Relaxed structures: WMoRu5Co

In WMoRu5Co, one Co atom in 4 was replaced by Ga or Pd. All runs used one cell of 32 atoms, in which the atoms and the lattice relaxed.

WMoRu5Co (Amm2), relaxed in r2SCAN:
{"group": "Amm2", "cell": {"a": 4.284, "b": 5.417, "c": 9.376}, "sites": [["Co", "2b", 0.5, 0, 0.1657], ["Mo", "2a", 0, 0, 0.3276], ["Ru", "2a", 0, 0, 0.8345], ["Ru", "4d", 0, 0.2429, 0.0854], ["Ru", "4e", 0.5, 0.2462, 0.4179], ["W", "2b", 0.5, 0, 0.6656]]}

WMoRu5Co (Amm2), relaxed in PBEsol:
{"group": "Amm2", "cell": {"a": 4.269, "b": 5.388, "c": 9.338}, "sites": [["Co", "2b", 0.5, 0, 0.8338], ["Mo", "2a", 0, 0, 0.6719], ["Ru", "2a", 0, 0, 0.1657], ["Ru", "4d", 0, 0.2429, 0.9153], ["Ru", "4e", 0.5, 0.2468, 0.5818], ["W", "2b", 0.5, 0, 0.3343]]}

WMoRu5Co (Amm2), relaxed in HSE06:
{"group": "Amm2", "cell": {"a": 4.259, "b": 5.393, "c": 9.303}, "sites": [["Co", "2b", 0.5, 0, 0.1644], ["Mo", "2a", 0, 0, 0.3282], ["Ru", "2a", 0, 0, 0.8349], ["Ru", "4d", 0, 0.2429, 0.0864], ["Ru", "4e", 0.5, 0.2456, 0.4171], ["W", "2b", 0.5, 0, 0.6655]]}

Ga substituting for Co in WMoRu5Co (Amm2), 1 in 4, relaxed in r2SCAN:
{"group": "Cmm2", "cell": {"a": 8.616, "b": 10.882, "c": 9.362}, "sites": [["Co", "2a", 0, 0, 0.8324], ["Co", "4e", 0, 0.2508, 0.3345], ["Ga", "2b", 0, 0.5, 0.8393], ["Mo", "4c", 0.25, 0.25, 0.1718], ["Mo", "4d", 0.2413, 0, 0.6664], ["Ru", "4c", 0.25, 0.25, 0.6648], ["Ru", "4d", 0.2495, 0, 0.1658], ["Ru", "4e", 0, 0.1242, 0.5812], ["Ru", "4e", 0, 0.1263, 0.0826], ["Ru", "4e", 0, 0.372, 0.0872], ["Ru", "4e", 0, 0.375, 0.5813], ["Ru", "8f", 0.2462, 0.121, 0.9148], ["Ru", "8f", 0.2499, 0.3708, 0.4147], ["W", "2a", 0, 0, 0.3333], ["W", "2b", 0, 0.5, 0.3355], ["W", "4e", 0, 0.2436, 0.8352]]}

Ga substituting for Co in WMoRu5Co (Amm2), 1 in 4, relaxed in PBEsol:
{"group": "Cmm2", "cell": {"a": 8.589, "b": 10.82, "c": 9.327}, "sites": [["Co", "2a", 0, 0, 0.8322], ["Co", "4e", 0, 0.2508, 0.3339], ["Ga", "2b", 0, 0.5, 0.8382], ["Mo", "4c", 0.25, 0.25, 0.1713], ["Mo", "4d", 0.2415, 0, 0.6663], ["Ru", "4c", 0.25, 0.25, 0.665], ["Ru", "4d", 0.2496, 0, 0.1659], ["Ru", "4e", 0, 0.1245, 0.581], ["Ru", "4e", 0, 0.126, 0.0826], ["Ru", "4e", 0, 0.3723, 0.0869], ["Ru", "4e", 0, 0.3747, 0.5809], ["Ru", "8f", 0.2462, 0.1211, 0.9155], ["Ru", "8f", 0.2498, 0.3709, 0.4153], ["W", "2a", 0, 0, 0.3336], ["W", "2b", 0, 0.5, 0.3354], ["W", "4e", 0, 0.2439, 0.8351]]}

Ga substituting for Co in WMoRu5Co (Amm2), 1 in 4, relaxed in HSE06:
{"group": "Cmm2", "cell": {"a": 8.562, "b": 10.854, "c": 9.29}, "sites": [["Co", "2a", 0, 0, 0.8333], ["Co", "4e", 0, 0.2507, 0.336], ["Ga", "2b", 0, 0.5, 0.8418], ["Mo", "4c", 0.25, 0.25, 0.1721], ["Mo", "4d", 0.2416, 0, 0.6661], ["Ru", "4c", 0.25, 0.25, 0.6641], ["Ru", "4d", 0.2495, 0, 0.1652], ["Ru", "4e", 0, 0.1233, 0.5814], ["Ru", "4e", 0, 0.1268, 0.0827], ["Ru", "4e", 0, 0.3716, 0.0877], ["Ru", "4e", 0, 0.3758, 0.5822], ["Ru", "8f", 0.2463, 0.1214, 0.914], ["Ru", "8f", 0.2499, 0.1289, 0.414], ["W", "2a", 0, 0, 0.3329], ["W", "2b", 0, 0.5, 0.3351], ["W", "4e", 0, 0.2428, 0.8349]]}

Pd substituting for Co in WMoRu5Co (Amm2), 1 in 4, relaxed in r2SCAN:
{"group": "Cmm2", "cell": {"a": 8.603, "b": 10.87, "c": 9.389}, "sites": [["Co", "2a", 0, 0, 0.8341], ["Co", "4e", 0, 0.2499, 0.3346], ["Mo", "4c", 0.25, 0.25, 0.172], ["Mo", "4d", 0.2442, 0, 0.6675], ["Pd", "2b", 0, 0.5, 0.8345], ["Ru", "4c", 0.25, 0.25, 0.6656], ["Ru", "4d", 0.2499, 0.5, 0.1659], ["Ru", "4e", 0, 0.1238, 0.5814], ["Ru", "4e", 0, 0.1266, 0.0834], ["Ru", "4e", 0, 0.3713, 0.0848], ["Ru", "4e", 0, 0.376, 0.5789], ["Ru", "8f", 0.2459, 0.123, 0.9164], ["Ru", "8f", 0.2499, 0.1287, 0.4146], ["W", "2a", 0, 0, 0.3344], ["W", "2b", 0, 0.5, 0.3345], ["W", "4e", 0, 0.2458, 0.835]]}

Pd substituting for Co in WMoRu5Co (Amm2), 1 in 4, relaxed in PBEsol:
{"group": "Cmm2", "cell": {"a": 8.578, "b": 10.811, "c": 9.35}, "sites": [["Co", "2a", 0, 0, 0.8339], ["Co", "4e", 0, 0.2499, 0.3342], ["Mo", "4c", 0.25, 0.25, 0.1715], ["Mo", "4d", 0.2444, 0, 0.6674], ["Pd", "2b", 0, 0.5, 0.8343], ["Ru", "4c", 0.25, 0.25, 0.6657], ["Ru", "4d", 0.25, 0.5, 0.166], ["Ru", "4e", 0, 0.1241, 0.5811], ["Ru", "4e", 0, 0.1264, 0.083], ["Ru", "4e", 0, 0.3717, 0.0845], ["Ru", "4e", 0, 0.3757, 0.5789], ["Ru", "8f", 0.246, 0.1229, 0.917], ["Ru", "8f", 0.25, 0.1287, 0.4153], ["W", "2a", 0, 0, 0.3344], ["W", "2b", 0, 0.5, 0.3344], ["W", "4e", 0, 0.2461, 0.8348]]}

Pd substituting for Co in WMoRu5Co (Amm2), 1 in 4, relaxed in HSE06:
{"group": "Cmm2", "cell": {"a": 8.552, "b": 10.825, "c": 9.323}, "sites": [["Co", "2a", 0, 0, 0.8347], ["Co", "4e", 0, 0.2499, 0.3356], ["Mo", "4c", 0.25, 0.25, 0.1717], ["Mo", "4d", 0.2449, 0, 0.6668], ["Pd", "2b", 0, 0.5, 0.8348], ["Ru", "4c", 0.25, 0.25, 0.6653], ["Ru", "4d", 0.25, 0.5, 0.1657], ["Ru", "4e", 0, 0.1233, 0.5821], ["Ru", "4e", 0, 0.127, 0.0838], ["Ru", "4e", 0, 0.3711, 0.0855], ["Ru", "4e", 0, 0.3765, 0.5796], ["Ru", "8f", 0.2464, 0.1231, 0.9158], ["Ru", "8f", 0.2496, 0.1285, 0.4138], ["W", "2a", 0, 0, 0.3345], ["W", "2b", 0, 0.5, 0.3347], ["W", "4e", 0, 0.2455, 0.8353]]}
